Relaxed structures: YBO2Se

In YBO2Se, a fraction x of the Se atoms was replaced by S. Every composition used one cell of 10 atoms with 2 of these sites, and the atoms and the lattice relaxed.

YBO2Se (Cmc21), relaxed in r2SCAN+D3(BJ) (our DFT code):
{"group": "Cmc2_1", "cell": {"a": 5.616, "b": 16.361, "c": 4.172}, "sites": [["B", "4a", 0, 0.0406, 0.9112], ["O", "4a", 0, 0.0318, 0.5798], ["O", "4a", 0, 0.1168, 0.0153], ["Se", "4a", 0, 0.3118, 0.0075], ["Y", "4a", 0, 0.1813, 0.5]]}

Y2B2O4SeS (Cm), relaxed in PBEsol (our DFT code):
{"group": "Cm", "cell": {"a": 16.432, "b": 5.461, "c": 4.15, "beta": 90.09}, "sites": [["B", "2a", 0.0412, 0, 0.0899], ["B", "2a", 0.4599, 0.5, 0.5893], ["O", "2a", 0.0327, 0, 0.4236], ["O", "2a", 0.1171, 0, 0.9837], ["O", "2a", 0.3836, 0.5, 0.4833], ["O", "2a", 0.468, 0.5, 0.9233], ["S", "2a", 0.3029, 0, 0.9915], ["Se", "2a", 0.1917, 0.5, 0.4897], ["Y", "2a", 0.1832, 0, 0.5005], ["Y", "2a", 0.3196, 0.5, 0.9978]]}

Y2B2O4SeS (Cm), relaxed in r2SCAN+D3(BJ) (our DFT code):
{"group": "Cm", "cell": {"a": 16.365, "b": 5.496, "c": 4.158, "beta": 90.07}, "sites": [["B", "2a", 0.0412, 0, 0.0896], ["B", "2a", 0.46, 0.5, 0.5891], ["O", "2a", 0.0324, 0, 0.4217], ["O", "2a", 0.1171, 0, 0.9843], ["O", "2a", 0.3837, 0.5, 0.4842], ["O", "2a", 0.4684, 0.5, 0.9214], ["S", "2a", 0.3053, 0, 0.9922], ["Se", "2a", 0.1892, 0.5, 0.4907], ["Y", "2a", 0.1835, 0, 0.5007], ["Y", "2a", 0.3193, 0.5, 0.9987]]}

Y2B2O4SeS (Cm), relaxed in AM05 (SIESTA):
{"group": "Cm", "cell": {"a": 16.547, "b": 5.448, "c": 4.161, "beta": 90.14}, "sites": [["B", "2a", 0.0411, 0, 0.0904], ["B", "2a", 0.4601, 0.5, 0.5896], ["O", "2a", 0.0328, 0, 0.4245], ["O", "2a", 0.1169, 0, 0.9831], ["O", "2a", 0.3838, 0.5, 0.4821], ["O", "2a", 0.4679, 0.5, 0.924], ["S", "2a", 0.3017, 0, 0.9911], ["Se", "2a", 0.1929, 0.5, 0.4877], ["Y", "2a", 0.1829, 0, 0.5023], ["Y", "2a", 0.3199, 0.5, 0.9978]]}

YBO2S (Cmc21), relaxed in PBEsol (our DFT code):
{"group": "Cmc2_1", "cell": {"a": 5.313, "b": 16.496, "c": 4.14}, "sites": [["B", "4a", 0, 0.0405, 0.91], ["O", "4a", 0, 0.0324, 0.5755], ["O", "4a", 0, 0.1162, 0.017], ["S", "4a", 0, 0.3007, 0.0097], ["Y", "4a", 0, 0.1819, 0.5014]]}

YBO2S (Cmc21), relaxed in r2SCAN (our DFT code):
{"group": "Cmc2_1", "cell": {"a": 5.367, "b": 16.54, "c": 4.155}, "sites": [["B", "4a", 0, 0.0403, 0.9105], ["O", "4a", 0, 0.0318, 0.5779], ["O", "4a", 0, 0.1155, 0.0161], ["S", "4a", 0, 0.3019, 0.0088], ["Y", "4a", 0, 0.1816, 0.5004]]}

YBO2S (Cmc21), relaxed in r2SCAN+D3(BJ) (our DFT code):
{"group": "Cmc2_1", "cell": {"a": 5.351, "b": 16.441, "c": 4.147}, "sites": [["B", "4a", 0, 0.0404, 0.9102], ["O", "4a", 0, 0.032, 0.5773], ["O", "4a", 0, 0.1161, 0.0162], ["S", "4a", 0, 0.3031, 0.0092], ["Y", "4a", 0, 0.182, 0.5008]]}

YBO2S (Cmc21), relaxed in AM05 (SIESTA):
{"group": "Cmc2_1", "cell": {"a": 5.292, "b": 16.636, "c": 4.151}, "sites": [["B", "4a", 0, 0.0403, 0.9098], ["O", "4a", 0, 0.0324, 0.5748], ["O", "4a", 0, 0.1158, 0.018], ["S", "4a", 0, 0.299, 0.0105], ["Y", "4a", 0, 0.1814, 0.5005]]}
